Relaxed structures: In3AlAs4

One point defect at a time was put into In3AlAs4: As-on-Al antisite; In vacancy (site 1 of 2). The perfect cell has 40 atoms. Its lattice was held, and the atoms relaxed.

A neutral As-on-Al antisite in In3AlAs4 (I-42m), 40-atom cell, relaxed in r2SCAN (our DFT code):
{"group": "I-4", "cell": {"a": 13.409, "c": 11.977}, "sites": [["Al", "8g", 0.1012, 0.2998, 0.4997], ["As", "2a", 0, 0, 0], ["As", "8g", 0.0405, 0.6518, 0.6184], ["As", "8g", 0.0496, 0.1493, 0.8735], ["As", "8g", 0.0527, 0.1578, 0.3811], ["As", "8g", 0.0586, 0.6475, 0.1207], ["As", "8g", 0.244, 0.2535, 0.6183], ["In", "2b", 0, 0, 0.5], ["In", "2c", 0, 0.5, 0.25], ["In", "2d", 0, 0.5, 0.75], ["In", "8g", 0.099, 0.3024, 0.0006], ["In", "8g", 0.1004, 0.798, 0.253], ["In", "8g", 0.1015, 0.7984, 0.747]]}

A neutral As-on-Al antisite in In3AlAs4 (I-42m), 40-atom cell, relaxed in PBEsol (our DFT code):
{"group": "I-4", "cell": {"a": 13.368, "c": 11.944}, "sites": [["Al", "8g", 0.101, 0.2998, 0.9999], ["As", "2b", 0, 0, 0.5], ["As", "8g", 0.0411, 0.6518, 0.1188], ["As", "8g", 0.0494, 0.1488, 0.3742], ["As", "8g", 0.0525, 0.1575, 0.881], ["As", "8g", 0.0583, 0.6474, 0.6206], ["As", "8g", 0.244, 0.2532, 0.1189], ["In", "2a", 0, 0, 0], ["In", "2c", 0, 0.5, 0.25], ["In", "2d", 0, 0.5, 0.75], ["In", "8g", 0.0992, 0.3023, 0.5008], ["In", "8g", 0.1002, 0.7981, 0.7526], ["In", "8g", 0.1015, 0.7987, 0.2472]]}

A neutral As-on-Al antisite in In3AlAs4 (I-42m), 40-atom cell, relaxed in r2SCAN+D3(BJ)-ATM (our DFT code):
{"group": "I-4", "cell": {"a": 13.358, "c": 11.931}, "sites": [["Al", "8g", 0.1013, 0.2997, 0.4997], ["As", "2a", 0, 0, 0], ["As", "8g", 0.0404, 0.6518, 0.6183], ["As", "8g", 0.0496, 0.1494, 0.8734], ["As", "8g", 0.0527, 0.1577, 0.3811], ["As", "8g", 0.0587, 0.6475, 0.1207], ["As", "8g", 0.2441, 0.2535, 0.6182], ["In", "2b", 0, 0, 0.5], ["In", "2c", 0, 0.5, 0.25], ["In", "2d", 0, 0.5, 0.75], ["In", "8g", 0.0988, 0.3024, 0.0005], ["In", "8g", 0.1005, 0.7981, 0.253], ["In", "8g", 0.1015, 0.7984, 0.747]]}

A neutral As-on-Al antisite in In3AlAs4 (I-42m), 40-atom cell, relaxed in LDA (CP2K):
{"group": "I-4", "cell": {"a": 13.277, "c": 11.863}, "sites": [["Al", "8g", 0.1011, 0.2998, 0.4999], ["As", "2a", 0, 0, 0], ["As", "8g", 0.0408, 0.6518, 0.6186], ["As", "8g", 0.0495, 0.1491, 0.8738], ["As", "8g", 0.0526, 0.1577, 0.3812], ["As", "8g", 0.0586, 0.6473, 0.1205], ["As", "8g", 0.2439, 0.2533, 0.6187], ["In", "2b", 0, 0, 0.5], ["In", "2c", 0, 0.5, 0.25], ["In", "2d", 0, 0.5, 0.75], ["In", "8g", 0.0991, 0.3023, 0.0008], ["In", "8g", 0.1003, 0.798, 0.2527], ["In", "8g", 0.1016, 0.7987, 0.747]]}

A neutral In vacancy (site 1 of 2) in In3AlAs4 (I-42m), 40-atom cell, relaxed in r2SCAN (our DFT code):
{"group": "I-4", "cell": {"a": 13.409, "c": 11.977}, "sites": [["Al", "2a", 0, 0, 0], ["Al", "8g", 0.1017, 0.2992, 0.4992], ["As", "8g", 0.0416, 0.652, 0.6187], ["As", "8g", 0.047, 0.1413, 0.8772], ["As", "8g", 0.0494, 0.1472, 0.3989], ["As", "8g", 0.0576, 0.6503, 0.1231], ["As", "8g", 0.2445, 0.2547, 0.6226], ["In", "2c", 0, 0.5, 0.25], ["In", "2d", 0, 0.5, 0.75], ["In", "8g", 0.0955, 0.8033, 0.2585], ["In", "8g", 0.0995, 0.299, 0.9992], ["In", "8g", 0.0997, 0.8065, 0.7411]]}

A neutral In vacancy (site 1 of 2) in In3AlAs4 (I-42m), 40-atom cell, relaxed in PBEsol (our DFT code):
{"group": "I-4", "cell": {"a": 13.368, "c": 11.944}, "sites": [["Al", "2a", 0, 0, 0], ["Al", "8g", 0.1006, 0.2946, 0.4964], ["As", "8g", 0.0413, 0.6532, 0.6194], ["As", "8g", 0.0461, 0.1377, 0.4026], ["As", "8g", 0.0467, 0.1426, 0.8767], ["As", "8g", 0.0593, 0.6501, 0.1228], ["As", "8g", 0.2443, 0.2533, 0.6223], ["In", "2c", 0, 0.5, 0.25], ["In", "2d", 0, 0.5, 0.75], ["In", "8g", 0.0927, 0.8034, 0.2589], ["In", "8g", 0.0989, 0.3002, 0.9995], ["In", "8g", 0.1027, 0.8081, 0.7406]]}

A neutral In vacancy (site 1 of 2) in In3AlAs4 (I-42m), 40-atom cell, relaxed in r2SCAN+D3(BJ)-ATM (our DFT code):
{"group": "I-4", "cell": {"a": 13.358, "c": 11.931}, "sites": [["Al", "2a", 0, 0, 0], ["Al", "8g", 0.102, 0.2987, 0.4992], ["As", "8g", 0.0415, 0.652, 0.6185], ["As", "8g", 0.047, 0.1413, 0.877], ["As", "8g", 0.0489, 0.1454, 0.4009], ["As", "8g", 0.058, 0.6505, 0.1234], ["As", "8g", 0.2449, 0.2549, 0.623], ["In", "2c", 0, 0.5, 0.25], ["In", "2d", 0, 0.5, 0.75], ["In", "8g", 0.0951, 0.8036, 0.2593], ["In", "8g", 0.0992, 0.2991, 0.9992], ["In", "8g", 0.0996, 0.8069, 0.7403]]}

A neutral In vacancy (site 1 of 2) in In3AlAs4 (I-42m), 40-atom cell, relaxed in LDA (CP2K):
{"group": "I-4", "cell": {"a": 13.277, "c": 11.863}, "sites": [["Al", "2a", 0, 0, 0], ["Al", "8g", 0.1012, 0.295, 0.4968], ["As", "8g", 0.041, 0.653, 0.619], ["As", "8g", 0.0462, 0.1377, 0.4045], ["As", "8g", 0.0467, 0.1421, 0.8766], ["As", "8g", 0.0593, 0.6503, 0.1231], ["As", "8g", 0.2447, 0.2537, 0.6227], ["In", "2c", 0, 0.5, 0.25], ["In", "2d", 0, 0.5, 0.75], ["In", "8g", 0.0927, 0.8037, 0.2597], ["In", "8g", 0.0988, 0.3, 0.9994], ["In", "8g", 0.1019, 0.8083, 0.74]]}
